Relaxed structures: MoMnFeGa

In MoMnFeGa, one Ga atom in 8 was replaced by Ge or Sn. All runs used one cell of 32 atoms, in which the atoms and the lattice relaxed.

MoMnFeGa (F-43m), relaxed in r2SCAN:
{"group": "F-43m", "cell": {"a": 5.816}, "sites": [["Fe", "4c", 0.25, 0.25, 0.25], ["Ga", "4b", 0, 0, 0.5], ["Mn", "4d", 0.25, 0.25, 0.75], ["Mo", "4a", 0, 0, 0]]}

MoMnFeGa (F-43m), relaxed in r2SCAN+rVV10:
{"group": "F-43m", "cell": {"a": 5.801}, "sites": [["Fe", "4c", 0.25, 0.25, 0.25], ["Ga", "4b", 0, 0, 0.5], ["Mn", "4d", 0.25, 0.25, 0.75], ["Mo", "4a", 0, 0, 0]]}

Ge substituting for Ga in MoMnFeGa (F-43m), 1 in 8, relaxed in r2SCAN:
{"group": "F-43m", "cell": {"a": 11.629}, "sites": [["Fe", "16e", 0.1247, 0.1247, 0.3753], ["Fe", "16e", 0.1254, 0.1254, 0.8746], ["Ga", "4c", 0.25, 0.25, 0.25], ["Ga", "24f", 0, 0, 0.25], ["Ge", "4d", 0.25, 0.25, 0.75], ["Mn", "16e", 0.125, 0.125, 0.125], ["Mn", "16e", 0.1257, 0.1257, 0.6257], ["Mo", "4a", 0, 0, 0], ["Mo", "4b", 0, 0, 0.5], ["Mo", "24g", 0.0007, 0.25, 0.25]]}

Ge substituting for Ga in MoMnFeGa (F-43m), 1 in 8, relaxed in PBEsol:
{"group": "F-43m", "cell": {"a": 11.582}, "sites": [["Fe", "16e", 0.1246, 0.1246, 0.3754], ["Fe", "16e", 0.1253, 0.1253, 0.8747], ["Ga", "4c", 0.25, 0.25, 0.25], ["Ga", "24f", 0, 0, 0.25], ["Ge", "4d", 0.25, 0.25, 0.75], ["Mn", "16e", 0.125, 0.125, 0.125], ["Mn", "16e", 0.1257, 0.1257, 0.6257], ["Mo", "4a", 0, 0, 0], ["Mo", "4b", 0, 0, 0.5], ["Mo", "24g", 0.0007, 0.25, 0.25]]}

Ge substituting for Ga in MoMnFeGa (F-43m), 1 in 8, relaxed in r2SCAN+rVV10:
{"group": "F-43m", "cell": {"a": 11.599}, "sites": [["Fe", "16e", 0.1247, 0.1247, 0.3753], ["Fe", "16e", 0.1254, 0.1254, 0.8746], ["Ga", "4c", 0.25, 0.25, 0.25], ["Ga", "24f", 0, 0, 0.25], ["Ge", "4d", 0.25, 0.25, 0.75], ["Mn", "16e", 0.125, 0.125, 0.125], ["Mn", "16e", 0.1257, 0.1257, 0.6257], ["Mo", "4a", 0, 0, 0], ["Mo", "4b", 0, 0, 0.5], ["Mo", "24g", 0.0007, 0.25, 0.25]]}

Sn substituting for Ga in MoMnFeGa (F-43m), 1 in 8, relaxed in r2SCAN:
{"group": "F-43m", "cell": {"a": 11.69}, "sites": [["Fe", "16e", 0.1225, 0.1225, 0.8775], ["Fe", "16e", 0.1254, 0.1254, 0.3746], ["Ga", "4c", 0.25, 0.25, 0.25], ["Ga", "24f", 0, 0, 0.25], ["Mn", "16e", 0.1228, 0.1228, 0.6228], ["Mn", "16e", 0.1255, 0.1255, 0.1255], ["Mo", "4a", 0, 0, 0], ["Mo", "4b", 0, 0, 0.5], ["Mo", "24g", 0.0032, 0.25, 0.25], ["Sn", "4d", 0.25, 0.25, 0.75]]}

Sn substituting for Ga in MoMnFeGa (F-43m), 1 in 8, relaxed in PBEsol:
{"group": "F-43m", "cell": {"a": 11.642}, "sites": [["Fe", "16e", 0.1223, 0.1223, 0.8777], ["Fe", "16e", 0.1254, 0.1254, 0.3746], ["Ga", "4c", 0.25, 0.25, 0.25], ["Ga", "24f", 0, 0, 0.25], ["Mn", "16e", 0.1227, 0.1227, 0.6227], ["Mn", "16e", 0.1255, 0.1255, 0.1255], ["Mo", "4a", 0, 0, 0], ["Mo", "4b", 0, 0, 0.5], ["Mo", "24g", 0.0032, 0.25, 0.25], ["Sn", "4d", 0.25, 0.25, 0.75]]}

Sn substituting for Ga in MoMnFeGa (F-43m), 1 in 8, relaxed in r2SCAN+rVV10:
{"group": "F-43m", "cell": {"a": 11.659}, "sites": [["Fe", "16e", 0.1225, 0.1225, 0.8775], ["Fe", "16e", 0.1254, 0.1254, 0.3746], ["Ga", "4c", 0.25, 0.25, 0.25], ["Ga", "24f", 0, 0, 0.25], ["Mn", "16e", 0.1228, 0.1228, 0.6228], ["Mn", "16e", 0.1255, 0.1255, 0.1255], ["Mo", "4a", 0, 0, 0], ["Mo", "4b", 0, 0, 0.5], ["Mo", "24g", 0.0031, 0.25, 0.25], ["Sn", "4d", 0.25, 0.25, 0.75]]}
